Relaxed structures: AlIn4GaSe6

In a sheet of AlIn4GaSe6, every Se atom was replaced by S or Te. Each began in the structure of AlIn4GaSe6, and the atoms and the in-plane lattice relaxed within its symmetry.

A sheet of AlIn4GaS6, relaxed in PBE (VASP):
12
Lattice="6.622 -0.001 0 -3.3102 5.7353 0 0 0 17.9315" pbc="T T F"
S 2.019 0.001 6.475
S -1.008 1.749 6.475
S 2.303 3.988 6.475
In 3.312 1.912 7.518
In 0.001 3.824 7.518
Ga 0.001 0.001 7.779
In 3.312 1.912 10.306
In 0.001 3.824 10.306
Al 0.001 0.001 10.389
S 2.052 0.001 11.454
S -1.025 1.778 11.454
S 2.287 3.959 11.454

A sheet of AlIn4GaTe6, relaxed in PBE (VASP):
12
Lattice="7.455 -0.0011 0 -3.7266 6.4568 0 0 0 18.4593" pbc="T T F"
Te 2.294 0.001 6.539
Te -1.145 1.987 6.539
Te 2.582 4.471 6.539
In 3.729 2.153 7.788
In 0.001 4.306 7.788
Ga 0.001 0.001 8.036
Al 0.001 0.001 10.599
In 3.729 2.153 10.584
In 0.001 4.306 10.584
Te 2.339 0.001 11.926
Te -1.168 2.027 11.926
Te 2.56 4.432 11.926

A sheet of AlIn4GaS6, held on the lattice of AlIn4GaSe6, relaxed in PBE (VASP):
12
Lattice="6.9227 -0.001 0 -3.4605 5.9957 0 0 0 18.2093" pbc="T T F"
S 2.126 0.001 6.684
S -1.062 1.842 6.684
S 2.4 4.155 6.684
In 3.462 1.999 7.628
In 0.001 3.998 7.628
Ga 0.001 0.001 7.912
In 3.462 1.999 10.434
In 0.001 3.998 10.434
Al 0.001 0.001 10.507
S 2.13 0.001 11.48
S -1.063 1.845 11.48
S 2.398 4.152 11.48
